Computed properties of Hg4Te3Se (Pm)

Hg4Te3Se was derived from HgSe (Pnma) by replacing 75% of the Se by Te in an ordered pattern.

We optimised the atoms and lattice with plane-wave r2SCAN+D3(BJ), keeping the symmetry. We then ran the hybrid HSE12s+SOC on the result. For comparison we relaxed it with the hybrid HSE06+D3(BJ) and rVV10.

Computing times, on virtual CPUs of a shared AMD EPYC server
Method | k-points | One run
r2SCAN+D3(BJ) | 3×6×4 | 87 s on 1 CPU
rVV10 | 3×6×4 | 60 s on 1 CPU
HSE12s+SOC | 2×3×2 | 3.5 min on 4 CPUs
HSE06+D3(BJ) | 2×4×3 | 68 s on 2 CPUs
One run is the wall time to compute the 8-atom cell from scratch, at fixed geometry with those k-points, plus any analysis of its bands, orbitals and charges, which differs between methods. Semilocal runs correct the energies, forces and stresses of HSE06+D3(BJ) for a coarse k-mesh, and a single run's time leaves them out.

HSE06+D3(BJ): In tests on layered crystals, this functional made a layer's own lattice about 1% too small, and put the layers about 3% too close. HSE12s is a refit of the screened hybrid HSE06, with more exact exchange of half the range. The HSE06+D3(BJ) k-mesh is coarse, which can put its gap about 0.05 eV off.

The crystal is monoclinic (Pm). Its primitive cell in POSCAR format:
Hg4Te3Se
1.0
0 -0.0347 9.1115
-4.4314 0 0
0 -6.319 0.0239
Te Se Hg
3 1 4
Direct
0.4143 0.25 0.7705
0.5949 0.75 0.2331
0.0751 0.75 0.2745
0.9073 0.25 0.7366
0.1956 0.25 0.0706
0.8024 0.75 0.9123
0.2939 0.75 0.5693
0.7165 0.25 0.4331

Property | r2SCAN+D3(BJ) | HSE06+D3(BJ) | rVV10 | HSE12s+SOC
Band gap (eV) | 0.45 | 0.75 | 0.02 | 0.76
Formation energy (eV/atom) | −0.157 | −0.179 | −0.052 | n/a
Volume per atom (Å³) | 31.89 | 29.88 | 33.00 | n/a
Bulk modulus (GPa) | n/a | n/a | 23 | n/a
Harmonic-mean electron mass (m_e) | n/a | 0.168 | n/a | n/a
Harmonic-mean hole mass (m_e) | 0.15 | 0.16 | n/a | n/a

In r2SCAN+D3(BJ) the gap is nearly direct; the valence edge is mainly Te p; the conduction edge is mainly Hg s and Te p.

At 0 K, r2SCAN+D3(BJ) finds no imaginary vibration at the zone centre. Its r2SCAN+D3(BJ) energy of mixing from HgSe and HgTe in the Pnma structure is +6 meV/atom.